Relaxed structures: InP

One point defect at a time was put into InP: P vacancy; In interstitial. The perfect cell has 32 atoms. Its lattice was held, and the atoms relaxed.

A neutral P vacancy in InP (F-43m), 32-atom cell, spin-polarized, relaxed in r2SCAN (VASP):
{"group": "I-43m", "cell": {"a": 11.81}, "sites": [["In", "8c", 0.1143, 0.1143, 0.1143], ["In", "24g", 0.1253, 0.3736, 0.3736], ["P", "6b", 0, 0, 0.5], ["P", "24g", 0.0002, 0.247, 0.247]]}

A neutral In interstitial in InP (F-43m), 32-atom cell, relaxed in r2SCAN (VASP):
{"group": "I-43m", "cell": {"a": 11.81}, "sites": [["In", "2a", 0, 0, 0], ["In", "8c", 0.2443, 0.2443, 0.7557], ["In", "12d", 0, 0.25, 0.5], ["In", "12e", 0, 0, 0.2608], ["P", "8c", 0.1314, 0.1314, 0.1314], ["P", "24g", 0.1225, 0.3745, 0.3745]]}
